Relaxed structures: Mg2NF

In Mg2NF, every Mg atom was replaced by Ca, Zn or Cd. Each began in the structure of Mg2NF, and the atoms and the lattice relaxed within its symmetry.

Mg2NF (I41/amd), relaxed in MS0 (VASP):
{"group": "I4_1/amd", "origin": 2, "cell": {"a": 4.159, "c": 10.067}, "sites": [["F", "4b", 0, 0.25, 0.375], ["Mg", "8e", 0, 0.25, 0.0869], ["N", "4a", 0, 0.25, 0.875]]}

Mg2NF (I41/amd), relaxed in LDA (CP2K):
{"group": "I4_1/amd", "origin": 2, "cell": {"a": 4.178, "c": 9.889}, "sites": [["F", "4b", 0, 0.25, 0.375], ["Mg", "8e", 0, 0.25, 0.0901], ["N", "4a", 0, 0.25, 0.875]]}

Ca2NF (I41/amd), relaxed in r2SCAN (our DFT code):
{"group": "I4_1/amd", "origin": 2, "cell": {"a": 4.878, "c": 10.276}, "sites": [["Ca", "8e", 0, 0.25, 0.1044], ["F", "4b", 0, 0.25, 0.375], ["N", "4a", 0, 0.25, 0.875]]}

Ca2NF (I41/amd), relaxed in PBEsol (our DFT code):
{"group": "I4_1/amd", "origin": 2, "cell": {"a": 4.85, "c": 10.21}, "sites": [["Ca", "8e", 0, 0.25, 0.1046], ["F", "4b", 0, 0.25, 0.375], ["N", "4a", 0, 0.25, 0.875]]}

Ca2NF (I41/amd), relaxed in MS0 (VASP):
{"group": "I4_1/amd", "origin": 2, "cell": {"a": 4.9, "c": 10.445}, "sites": [["Ca", "8e", 0, 0.25, 0.1034], ["F", "4b", 0, 0.25, 0.375], ["N", "4a", 0, 0.25, 0.875]]}

Ca2NF (I41/amd), relaxed in LDA (CP2K):
{"group": "I4_1/amd", "origin": 2, "cell": {"a": 4.823, "c": 9.968}, "sites": [["Ca", "8e", 0, 0.25, 0.1082], ["F", "4b", 0, 0.25, 0.375], ["N", "4a", 0, 0.25, 0.875]]}

Zn2NF (I41/amd), relaxed in MS0 (VASP):
{"group": "I4_1/amd", "origin": 2, "cell": {"a": 4.136, "c": 10.501}, "sites": [["F", "4b", 0, 0.25, 0.375], ["N", "4a", 0, 0.25, 0.875], ["Zn", "8e", 0, 0.25, 0.0764]]}

Zn2NF (I41/amd), relaxed in LDA (CP2K):
{"group": "I4_1/amd", "origin": 2, "cell": {"a": 4.08, "c": 10.298}, "sites": [["F", "4b", 0, 0.25, 0.375], ["N", "4a", 0, 0.25, 0.875], ["Zn", "8e", 0, 0.25, 0.0773]]}

Cd2NF (I41/amd), relaxed in PBEsol (our DFT code):
{"group": "I4_1/amd", "origin": 2, "cell": {"a": 4.58, "c": 11.065}, "sites": [["Cd", "8e", 0, 0.25, 0.1621], ["F", "4a", 0, 0.25, 0.875], ["N", "4b", 0, 0.25, 0.375]]}

Cd2NF (I41/amd), relaxed in MS0 (VASP):
{"group": "I4_1/amd", "origin": 2, "cell": {"a": 4.612, "c": 11.349}, "sites": [["Cd", "8e", 0, 0.25, 0.1644], ["F", "4a", 0, 0.25, 0.875], ["N", "4b", 0, 0.25, 0.375]]}

Cd2NF (I41/amd), relaxed in LDA (CP2K):
{"group": "I4_1/amd", "origin": 2, "cell": {"a": 4.601, "c": 10.573}, "sites": [["Cd", "8e", 0, 0.25, 0.1548], ["F", "4a", 0, 0.25, 0.875], ["N", "4b", 0, 0.25, 0.375]]}
